Relaxed structures: NbMoS2Se2

Sheets with different numbers of (001) layers were taken from layered NbMoS2Se2, stacked as in the bulk. Indices refer to the conventional cell of the ordered crystal (Pm). Each sheet stands free in vacuum, and its atoms and in-plane lattice relaxed.

NbMoS2Se2 (Pm), relaxed in PBE+D3(BJ) (VASP):
{"group": "Pm", "cell": {"a": 5.713, "b": 3.298, "c": 6.335, "beta": 108.18}, "sites": [["Mo", "1a", 0.0104, 0, 0.9985], ["Nb", "1b", 0.4879, 0.5, 0.9992], ["S", "1a", 0.2406, 0, 0.7395], ["S", "1a", 0.4198, 0, 0.2602], ["Se", "1b", 0.7409, 0.5, 0.7245], ["Se", "1b", 0.9323, 0.5, 0.274]]}

A sheet of NbMoS2Se2 (Pm), 1 layer, relaxed in PBE+D3(BJ) (VASP):
6
Lattice="5.7227 0 0 0 3.307 0 0 0 16.3072" pbc="T T F"
Se 4.793 1.653 6.486
S 1.889 0 6.592
Mo 0.056 0 8.154
Nb 2.794 1.653 8.154
S 1.889 0 9.716
Se 4.793 1.653 9.822

A sheet of NbMoS2Se2 (Pm), 2 layers, relaxed in PBE+D3(BJ) (VASP):
12
Lattice="5.7147 0 0 0 3.3007 0 0 0 22.3265" pbc="T T F"
Se 4.801 1.65 6.46
S 1.898 0 6.561
Mo 0.071 0 8.134
Nb 2.804 1.65 8.129
S 1.901 0 9.69
Se 4.797 1.65 9.788
Se 2.789 1.65 12.539
S 5.615 0 12.638
Mo 3.784 0 14.19
Nb 0.799 1.65 14.199
S 5.609 0 15.771
Se 2.798 1.65 15.865
